Relaxed structures: ScN

Films of ScN with (001) faces were cut to different thicknesses. Each has the bulk's composition, and bare surfaces. The in-plane lattice was held at the bulk's, and all atoms relaxed.

The (001) surface of ScN (Fm-3m), 13.5 Å film, relaxed in PBE (VASP):
12
Lattice="3.1946 0 0 0 3.1946 0 0 0 24.2756" pbc="T T F"
N 0 0 6.54
Sc 1.597 1.597 6.555
Sc 0 0 8.749
N 1.597 1.597 8.739
N 0 0 11.011
Sc 1.597 1.597 11.01
Sc 0 0 13.266
N 1.597 1.597 13.265
N 0 0 15.537
Sc 1.597 1.597 15.526
Sc 0 0 17.721
N 1.597 1.597 17.735
